Computed properties of Li2YbGdF8 (I-4)

This crystal was built from LiYbF4 (I41/a) by replacing 50% of the Yb by Lu in an ordered pattern, then replacing Lu by Gd.

PBEsol: plane-wave DFT (VASP), gave the structure
HSE06: hybrid DFT (VASP), at the PBEsol geometry
SevenNet-0: machine-learned potential, relaxed for itself

Computing times, on virtual CPUs of a shared Intel Xeon server
Method | k-points | One run
PBEsol (VASP) | 7×7×7 | 2.9 min on 16 CPUs
r2SCAN (VASP) | 7×7×7 | 8.4 min on 12 CPUs
r2SCAN0 (VASP) | 3×3×3 | 20 min on 16 CPUs
HSE06 (VASP) | 3×3×3 | 23 min on 16 CPUs
SevenNet-0 | n/a | under 1 s on 1 CPU
One run is the wall time to compute the 12-atom cell from scratch, at fixed geometry with those k-points, plus any analysis of its bands, orbitals and charges, which differs between methods. Semilocal runs correct the energies, forces and stresses of r2SCAN0 (VASP) and HSE06 (VASP) for a coarse k-mesh, and a single run's time leaves them out.

PBEsol: The 4f electrons are frozen in the core as in Yb3+, so there are no 4f levels or moments; without U the 4f levels lie too near the Fermi level. HSE06: The 4f electrons are frozen in the core as in Yb3+, so there are no 4f levels or moments; an open 4f shell can settle in one of several states. PBEsol (VASP): The Yb_3 pseudopotential probably shares the error of its neighbour Lu_3, which makes bonds to O and F up to about 1% shorter than in all-electron runs with the same functional, and volumes up to 4% smaller. The HSE06 k-mesh is coarse, which can put its gap about 0.05 eV off. The spins were started parallel, and another order may lie lower.

The crystal is tetragonal (I-4). Its primitive cell in POSCAR format:
Li2YbGdF8
1.0
-2.5765 2.5765 5.3199
2.5765 -2.5765 5.3199
2.5765 2.5765 -5.3199
Li F Gd Yb
2 8 1 1
Direct
0.75 0.25 0.5
0 0 0
0.2041 0.0948 0.4547
0.5517 0.1762 0.0596
0.8238 0.8834 0.3755
0.9052 0.3599 0.1092
0.6401 0.7494 0.5453
0.1166 0.4921 0.9404
0.5079 0.4483 0.6245
0.2506 0.7959 0.8908
0.25 0.75 0.5
0.5 0.5 0

Method | Band gap (eV) | Formation energy (eV/atom) | Spin moment per atom (μB) | Volume per atom (Å³)
PBEsol | 4.80 | −3.791 | 0.58 | 11.77
HSE06 | 10.14 | n/a | 0.58 | n/a
SevenNet-0 | n/a | −3.361 | n/a | 12.43

In PBEsol the valence edge is mainly Gd f and F p; the conduction edge is mainly Gd f.

At 0 K, SevenNet-0 finds no imaginary vibration at the zone centre.